Relaxed structures from a DFT study of interstitial Ru in GaAs (F-43m)

They can include metastable forms and reference structures, such as a clean host or a free molecule. Learned potentials proposed many of the starting structures, and made any amorphous part.

A periodic cell (As27Ga27Ru, charge +4, net moment 2 μB), relaxed in DD-RSH-CAM:
55
Lattice="-8.502 0 8.502 0 8.502 8.502 -8.502 8.502 0" pbc="T T T"
Ga -5.677 5.684 0.075
Ga -2.726 0.261 2.711
Ga -5.66 2.885 2.842
Ga -8.499 5.7 2.83
Ga -2.832 5.654 2.834
Ga -5.673 8.426 2.82
As -4.243 4.266 4.245
As -7.075 7.053 4.249
As -9.855 9.976 4.319
Ga -11.253 5.698 5.641
Ga -5.663 0.162 5.653
Ga -8.48 2.883 5.662
Ga -2.836 2.889 5.659
Ga -5.659 5.656 5.66
Ga -0.063 5.697 5.663
Ga -8.503 8.428 5.651
Ga -2.811 8.432 5.674
Ga -5.647 10.976 5.675
As -7.073 4.264 7.075
As -9.925 7.077 7.107
As -4.243 7.056 7.072
As -7.131 9.789 7.139
As -12.715 9.95 7.1
As -9.891 12.738 7.117
Ga -11.324 2.881 8.495
Ga -5.654 2.886 8.477
Ga -8.483 5.654 8.485
Ga -2.82 5.707 8.492
Ga -5.64 8.43 8.506
Ga -11.33 8.508 8.496
Ga -8.492 11.291 8.497
Ga -8.602 0.257 8.597
As -9.911 4.277 9.908
As -12.719 7.076 9.898
As -7.102 7.081 9.924
As -9.915 9.904 9.906
As -4.315 9.985 9.854
As -12.699 12.735 9.921
As -7.121 12.731 9.908
As -9.909 15.617 9.915
As -15.496 9.974 9.962
Ga -5.65 5.69 11.246
Ga -8.511 2.864 11.301
Ga -8.498 8.514 11.32
Ga -11.328 11.289 11.328
As -9.894 7.082 12.715
As -12.687 9.789 12.69
As -7.108 9.953 12.713
As -9.924 12.729 12.709
As -12.64 15.606 12.655
As -15.382 12.7 12.94
Ru -14.17 14.468 14.155
As -12.92 12.709 15.41
As -9.963 9.979 15.507
As -15.661 15.606 15.686

A periodic cell (As27Ga27Ru, charge +3, net moment 3 μB), relaxed in DD-RSH-CAM:
55
Lattice="-8.502 0 8.502 0 8.502 8.502 -8.502 8.502 0" pbc="T T T"
Ga -0.091 0.167 0.082
Ga -5.676 5.687 0.106
Ga -2.735 0.165 2.727
Ga -5.655 2.853 2.85
Ga -8.475 5.679 2.845
Ga -2.841 5.672 2.845
Ga -5.661 8.489 2.846
As -4.246 4.255 4.25
As -7.068 7.078 4.252
As -9.884 9.943 4.288
Ga -11.217 5.683 5.647
Ga -5.663 0.088 5.656
Ga -8.468 2.852 5.664
Ga -2.848 2.853 5.658
Ga -5.658 5.668 5.66
Ga -0.096 5.691 5.677
Ga -8.473 8.488 5.659
Ga -2.842 8.487 5.663
Ga -5.654 11.239 5.663
As -7.069 4.255 7.072
As -9.895 7.101 7.094
As -4.248 7.077 7.069
As -12.731 9.906 7.089
As -7.089 9.905 7.093
As -9.922 12.725 7.097
Ga -11.287 2.84 8.538
Ga -5.661 2.853 8.469
Ga -8.474 5.672 8.477
Ga -2.84 5.681 8.475
Ga -11.318 8.506 8.502
Ga -5.655 8.488 8.475
Ga -8.495 11.328 8.5
As -9.913 4.299 9.906
As -12.726 7.103 9.928
As -7.09 7.102 9.898
As -15.534 9.942 9.935
As -9.911 9.918 9.911
As -4.286 9.945 9.884
As -12.724 12.726 9.895
As -7.095 12.725 9.93
As -9.908 15.559 9.911
Ga -5.639 5.692 11.221
Ga -8.549 2.835 11.269
Ga -8.501 8.508 11.317
Ga -11.322 11.33 11.325
As -9.921 7.103 12.728
As -12.726 9.903 12.73
As -7.09 9.911 12.729
As -9.89 12.725 12.727
As -12.644 15.589 12.669
As -15.574 12.711 12.75
Ru -14.18 14.304 14.144
As -9.939 9.948 15.534
As -12.747 12.733 15.577
As -15.656 15.59 15.678

A periodic cell (As27Ga27Ru, charge +1, net moment 3 μB), relaxed in DD-RSH-CAM:
55
Lattice="-8.502 0 8.502 0 8.502 8.502 -8.502 8.502 0" pbc="T T T"
Ga -0.024 2.808 2.816
Ga -2.851 5.659 2.83
As -4.262 4.244 4.243
As -7.076 7.08 4.229
As -9.94 9.907 4.241
Ga -8.535 8.46 5.619
Ga -2.849 2.827 5.655
Ga -11.309 5.698 5.697
Ga -5.673 5.66 5.655
Ga -0.022 5.676 5.675
Ga -5.843 11.294 5.817
As -7.083 4.234 7.065
As -9.903 7.073 7.106
As -4.245 7.079 7.057
As -7.159 9.803 7.142
As -12.765 9.908 7.066
As -9.93 12.742 7.075
Ga -5.686 2.808 8.483
Ga -8.512 5.612 8.494
Ga -2.827 5.676 8.484
Ga -11.389 8.461 8.473
Ga -5.636 8.46 8.514
Ga -0.011 8.503 8.493
Ga -8.513 11.341 8.494
Ga -2.837 11.31 8.502
Ga -5.697 14.179 8.502
As -9.865 9.804 9.848
As -9.943 4.234 9.921
As -12.78 7.079 9.929
As -7.122 7.076 9.884
As -15.6 9.917 9.908
As -4.259 9.909 9.921
As -12.75 12.733 9.877
As -7.094 12.743 9.912
As -9.922 15.585 9.904
Ga -11.184 11.296 11.169
Ga -5.716 5.695 11.289
Ga -14.18 8.529 11.328
Ga -2.834 8.488 11.316
Ga -5.676 11.329 11.331
Ga -8.502 14.179 11.311
Ga -8.491 8.46 11.37
As -7.084 9.909 12.747
As -12.764 9.972 12.745
Ru -12.766 12.581 12.743
As -9.894 12.735 12.735
As -12.764 15.587 12.744
As -9.95 7.079 12.759
As -15.633 12.734 12.753
Ga -11.349 8.529 14.159
Ga -5.689 8.488 14.172
Ga -8.502 11.31 14.171
As -9.927 9.916 15.581
As -12.777 12.733 15.611
As -15.605 15.585 15.584
